Relaxed structures: BeZnSeTe

Biaxial strain was applied to BeZnSeTe in the (010) plane. Positive strain is tensile. Indices refer to the conventional cell of the ordered crystal (Pmm2). On the tetragonal axes of the simpler crystal in which Se and Te aren't told apart, (010) is of the type {100}. The atoms and the rest of the lattice relaxed, so that the only stress is the imposed one.

BeZnSeTe (Pmm2), relaxed in r2SCAN+D3(BJ) (GPAW):
{"group": "Pmm2", "cell": {"a": 3.95, "b": 3.976, "c": 5.639}, "sites": [["Be", "1a", 0, 0, 0.4814], ["Se", "1c", 0.5, 0, 0.2714], ["Te", "1b", 0, 0.5, 0.7277], ["Zn", "1d", 0.5, 0.5, 0.0195]]}

BeZnSeTe (Pmm2), -1% biaxial strain in the (010) plane, relaxed in r2SCAN (our DFT code):
{"group": "Pmm2", "cell": {"a": 3.938, "b": 4.03, "c": 5.629}, "sites": [["Be", "1a", 0, 0, 0.482], ["Se", "1c", 0.5, 0, 0.271], ["Te", "1b", 0, 0.5, 0.7255], ["Zn", "1d", 0.5, 0.5, 0.0216]]}

BeZnSeTe (Pmm2), -1% biaxial strain in the (010) plane, relaxed in PBEsol (our DFT code):
{"group": "Pmm2", "cell": {"a": 3.907, "b": 4.002, "c": 5.586}, "sites": [["Be", "1a", 0, 0, 0.4818], ["Se", "1c", 0.5, 0, 0.2718], ["Te", "1b", 0, 0.5, 0.7244], ["Zn", "1d", 0.5, 0.5, 0.022]]}

BeZnSeTe (Pmm2), -1% biaxial strain in the (010) plane, relaxed in r2SCAN+D3(BJ) (GPAW):
{"group": "Pmm2", "cell": {"a": 3.911, "b": 4.001, "c": 5.583}, "sites": [["Be", "1a", 0, 0, 0.482], ["Se", "1c", 0.5, 0, 0.2705], ["Te", "1b", 0, 0.5, 0.7262], ["Zn", "1d", 0.5, 0.5, 0.0214]]}

BeZnSeTe (Pmm2), -2% biaxial strain in the (010) plane, relaxed in r2SCAN (our DFT code):
{"group": "Pmm2", "cell": {"a": 3.898, "b": 4.057, "c": 5.572}, "sites": [["Be", "1a", 0, 0, 0.4826], ["Se", "1c", 0.5, 0, 0.27], ["Te", "1b", 0, 0.5, 0.7239], ["Zn", "1d", 0.5, 0.5, 0.0236]]}

BeZnSeTe (Pmm2), -2% biaxial strain in the (010) plane, relaxed in PBEsol (our DFT code):
{"group": "Pmm2", "cell": {"a": 3.867, "b": 4.031, "c": 5.53}, "sites": [["Be", "1a", 0, 0, 0.4826], ["Se", "1c", 0.5, 0, 0.2707], ["Te", "1b", 0, 0.5, 0.7226], ["Zn", "1d", 0.5, 0.5, 0.0241]]}

BeZnSeTe (Pmm2), -2% biaxial strain in the (010) plane, relaxed in r2SCAN+D3(BJ) (GPAW):
{"group": "Pmm2", "cell": {"a": 3.871, "b": 4.029, "c": 5.527}, "sites": [["Be", "1a", 0, 0, 0.4827], ["Se", "1c", 0.5, 0, 0.2693], ["Te", "1b", 0, 0.5, 0.7245], ["Zn", "1d", 0.5, 0.5, 0.0234]]}

BeZnSeTe (Pmm2), -3% biaxial strain in the (010) plane, relaxed in r2SCAN (our DFT code):
{"group": "Pmm2", "cell": {"a": 3.858, "b": 4.087, "c": 5.515}, "sites": [["Be", "1a", 0, 0, 0.4833], ["Se", "1c", 0.5, 0, 0.2688], ["Te", "1b", 0, 0.5, 0.7221], ["Zn", "1d", 0.5, 0.5, 0.0258]]}

BeZnSeTe (Pmm2), -3% biaxial strain in the (010) plane, relaxed in PBEsol (our DFT code):
{"group": "Pmm2", "cell": {"a": 3.828, "b": 4.062, "c": 5.473}, "sites": [["Be", "1a", 0, 0, 0.4836], ["Se", "1c", 0.5, 0, 0.2693], ["Te", "1b", 0, 0.5, 0.7206], ["Zn", "1d", 0.5, 0.5, 0.0265]]}

BeZnSeTe (Pmm2), -3% biaxial strain in the (010) plane, relaxed in r2SCAN+D3(BJ) (GPAW):
{"group": "Pmm2", "cell": {"a": 3.832, "b": 4.059, "c": 5.47}, "sites": [["Be", "1a", 0, 0, 0.4836], ["Se", "1c", 0.5, 0, 0.268], ["Te", "1b", 0, 0.5, 0.7227], ["Zn", "1d", 0.5, 0.5, 0.0257]]}

BeZnSeTe (Pmm2), -3% biaxial strain in the (010) plane, other dimensions held, relaxed in r2SCAN (our DFT code):
{"group": "Pmm2", "cell": {"a": 3.858, "b": 4.005, "c": 5.515}, "sites": [["Be", "1a", 0, 0, 0.4822], ["Se", "1c", 0.5, 0, 0.2705], ["Te", "1b", 0, 0.5, 0.7234], ["Zn", "1d", 0.5, 0.5, 0.024]]}

BeZnSeTe (Pmm2), -3% biaxial strain in the (010) plane, other dimensions held, relaxed in PBEsol (our DFT code):
{"group": "Pmm2", "cell": {"a": 3.828, "b": 3.976, "c": 5.473}, "sites": [["Be", "1a", 0, 0, 0.4821], ["Se", "1c", 0.5, 0, 0.2713], ["Te", "1b", 0, 0.5, 0.7222], ["Zn", "1d", 0.5, 0.5, 0.0244]]}

BeZnSeTe (Pmm2), -3% biaxial strain in the (010) plane, other dimensions held, relaxed in r2SCAN+D3(BJ) (GPAW):
{"group": "Pmm2", "cell": {"a": 3.832, "b": 3.976, "c": 5.47}, "sites": [["Be", "1a", 0, 0, 0.4822], ["Se", "1c", 0.5, 0, 0.2699], ["Te", "1b", 0, 0.5, 0.7241], ["Zn", "1d", 0.5, 0.5, 0.0238]]}
